Pd3Cd3P2 (Pm)

Pd3Cd3P2 was built from Pd3Cd3Sb2 (Pm; itself made from Ag3Sn by substitution) by replacing Sb by P.

VASP relaxed the cell in PBEsol, with PBE PAW potentials (P, Pd, Cd), a 450 eV cutoff, Gaussian smearing of 0.1 eV. A copy was also relaxed with the machine-learned potential PET-OMAD-S.

Computing times, on virtual CPUs of a shared server
Method | k-points | One run
PBEsol (VASP) | 8×9×6 | 2.9 min on 2 CPUs
PET-OMAD-S | n/a | under 1 s on 1 CPU
One run is the wall time to compute the 8-atom cell from scratch, at fixed geometry with those k-points, plus any analysis of its bands, orbitals and charges, which differs between methods.

The cell's proportions changed by 59% as it relaxed. The density of states is a broadened average over interpolated bands, and can be 20% or more from the value at the Fermi level itself. The formation energy's elemental references include orthorhombic P.

The crystal is monoclinic (Pm). Its primitive cell in POSCAR format:
Pd3Cd3P2
1.0
-1.793 5.4942 0
0 0 3.2902
7.7017 -0.0428 0
Pd Cd P
3 3 2
Direct
0.8027 0.5 0.7735
0.1889 0 0.36
0.7995 0.5 0.1469
0.2659 0.5 0.0838
0.7254 0 0.4214
0.1714 0 0.7365
0.636 0 0.9314
0.4101 0.5 0.5464

At 0 K, PET-OMAD-S finds no imaginary vibration in a supercell of 64 atoms.

Property | PBEsol | PET-OMAD-S
Formation energy (eV/atom) | −0.255 | −0.276
Volume per atom (Å³) | 17.37 | 17.27
Bulk modulus (GPa) | n/a | 103
Density of states at E_F (states/eV per atom) | 0.46 | n/a

It has no band gap in PBEsol. Local-orbital PBE in the program CP2K disagrees on the volume per atom, giving 18.60 Å³.